Relaxed structures: CoGe

In CoGe, one Ge atom in 16 was replaced by Si or As. All runs used one cell of 32 atoms, in which the atoms and the lattice relaxed.

Si substituting for Ge in CoGe (P213), 1 in 16, relaxed in PBE (VASP):
{"group": "R3", "cell": {"a": 13.086, "c": 7.996}, "sites": [["Co", "3a", 0, 0, 0.8693], ["Co", "9b", 0.0079, 0.6298, 0.3787], ["Co", "9b", 0.008, 0.1264, 0.3739], ["Co", "9b", 0.0382, 0.2122, 0.7124], ["Co", "9b", 0.1663, 0.3342, 0.1969], ["Co", "9b", 0.1764, 0.4646, 0.7142], ["Ge", "9b", 0.0528, 0.857, 0.948], ["Ge", "9b", 0.0539, 0.3568, 0.9478], ["Ge", "9b", 0.1364, 0.1128, 0.6124], ["Ge", "9b", 0.1436, 0.6955, 0.945], ["Ge", "9b", 0.1667, 0.3338, 0.4944], ["Si", "3a", 0, 0, 0.1597]]}

As substituting for Ge in CoGe (P213), 1 in 16, relaxed in PBE (VASP):
{"group": "R3", "cell": {"a": 13.139, "c": 8.017}, "sites": [["As", "3a", 0, 0, 0.1631], ["Co", "3a", 0, 0, 0.8706], ["Co", "9b", 0.0002, 0.5004, 0.8641], ["Co", "9b", 0.0062, 0.127, 0.3761], ["Co", "9b", 0.008, 0.6278, 0.3789], ["Co", "9b", 0.0375, 0.2116, 0.7106], ["Co", "9b", 0.1741, 0.463, 0.7126], ["Ge", "9b", 0.0536, 0.3571, 0.9464], ["Ge", "9b", 0.054, 0.8558, 0.9446], ["Ge", "9b", 0.1367, 0.1132, 0.6132], ["Ge", "9b", 0.1408, 0.6965, 0.9482], ["Ge", "9b", 0.1665, 0.3342, 0.4941]]}
